Computed properties of SrMgOTe (R3m)

The starting structure is that of SrO (Fm-3m), with half of the Sr replaced by Mg and half of the O replaced by Te in one ordered arrangement.

VASP relaxed the cell in PBE, with PBE PAW potentials (O, Mg, Sr_sv, Te), a 520 eV cutoff, Gaussian smearing of 0.02 eV. That geometry also served for G0W0@PBE (VASP) and r2SCAN (GPAW). A copy was also relaxed with the machine-learned potential SevenNet-0.

Computing times, on virtual CPUs of a shared server
Method | k-points | One run
PBE (VASP) | 9×9×9 | not given
r2SCAN (GPAW) | 9×9×9 | 8.7 min on 4 CPUs
PBE0@PBE (GPAW) | 5×5×5 | 8.6 min on 2 CPUs
G0W0@PBE (VASP) | 4×4×4 | not given
SevenNet-0 | n/a | under 1 s on 1 CPU
One run is the wall time to compute the 4-atom cell from scratch, at fixed geometry with those k-points, plus any analysis of its bands, orbitals and charges, which differs between methods.

A machine-learned potential finds that this structure, once disturbed, distorts and gains at least 272 meV per atom. The G0W0@PBE gap is rough, as its k-mesh is coarse. Spin-orbit coupling is left out of the properties listed below, though the crystal holds Te.

The crystal is trigonal (R3m). Its primitive cell in extended XYZ format, in Å:
4
Lattice="-2.0041 3.4712 0 2.0041 3.4712 0 -2.0041 -1.1571 -6.5311" pbc="T T T"
O 0 2.314 -6.482
Mg 0 2.314 -1.458
Sr -2.004 3.471 -5.41
Te 0 4.628 -2.979

Sr has 3 O at 2.55 Å; Mg has 3 O at 2.76 and 3 Te at 2.77 Å.

At 0 K, PBE finds it unstable, with imaginary vibration at the zone centre (down to 54i cm⁻¹).

Band gap (eV): PBE gives 0.24, G0W0@PBE gives 1.21, r2SCAN gives 0.77
Formation energy (eV/atom): PBE gives −1.573, SevenNet-0 gives −1.639
Volume per atom (Å³): PBE gives 22.72, SevenNet-0 gives 23.39
Highest TO phonon at Γ (cm⁻¹): PBE gives 280, SevenNet-0 gives 274

The PBE gap is so narrow that the bands may be crossed or inverted. The hybrid PBE0@PBE in the program GPAW disagrees on the band gap, giving 1.58 eV. Local-orbital PBE in the program CP2K has no result, as it failed a test of convergence.